Mg3Zn2Se5 (R-3m)

This crystal was built from Mg3Zn2O5 (R-3m; itself made from MgO by substitution) by replacing O by Se.

Our DFT code relaxed the cell in HSE06, with our DFT code's soft PAW datasets, plane waves to 420 eV, Gaussian smearing of 0.02 eV, and energies, forces and stresses corrected to twice the k-points along each axis by r2SCAN's change. That geometry also served for G0W0@r2SCAN (VASP) and PBEsol+U (VASP; U = 7.5 eV on Zn d). A copy was also relaxed with r2SCAN (our DFT code).

Computing times, on virtual CPUs of a shared Intel Xeon server
Method | k-points | One run
HSE06 (our DFT code) | 4×4×4 | 1.7 min on 2 CPUs
r2SCAN (our DFT code) | 8×8×8 | 3.6 min on 1 CPU
PBEsol+U (VASP) | 8×8×8 | not given
LAK (VASP) | 8×8×8 | not given
MS0 (VASP) | 8×8×8 | not given
DD-r2SCANH (our DFT code) | 5×5×5 | 3 min on 6 CPUs
G0W0@r2SCAN (VASP) | 4×4×4 | not given
One run is the wall time to compute the 10-atom cell from scratch, at fixed geometry with those k-points, plus any analysis of its bands, orbitals and charges, which differs between methods. One run of DD-r2SCANH (our DFT code) leaves out the run for its permittivity. Semilocal runs correct the energies, forces and stresses of HSE06 (our DFT code) for a coarse k-mesh, and a single run's time leaves them out.

The G0W0@r2SCAN gap is rough, as its basis and k-mesh aren't fully converged. The HSE06 k-mesh is coarse, which can put its gap about 0.05 eV off.

Property | HSE06 | G0W0@r2SCAN | r2SCAN | PBEsol+U
Band gap (eV) | 1.40 | 1.66 | 1.07 | 0.62
Formation energy (eV/atom) | −1.047 | n/a | −1.072 | n/a
Volume per atom (Å³) | 19.84 | n/a | 19.83 | n/a
Harmonic-mean electron mass (m_e) | n/a | n/a | 0.255 | 0.232
Harmonic-mean hole mass (m_e) | n/a | n/a | 0.60 | 0.55
Highest TO phonon at Γ (cm⁻¹) | 328 | n/a | 329 | n/a

In HSE06 the gap is indirect.

At 0 K, HSE06 finds no imaginary vibration at the zone centre.

The crystal is trigonal (R-3m). Its primitive cell in extended XYZ format, in Å:
10
Lattice="1.915 3.317 0 -1.915 3.317 0 0 -2.2113 15.6203" pbc="T T T"
Se 0 4.423 11
Se 0 2.211 7.81
Se 0 0 4.62
Se 0 4.423 1.605
Se 0 0 14.015
Mg 0 0 9.393
Mg 0 4.423 6.228
Mg 0 0 0
Zn 0 2.211 12.508
Zn 0 2.211 3.112

Mg has 6 Se at 2.72 to 2.73 Å; Zn has 6 Se at 2.68 Å.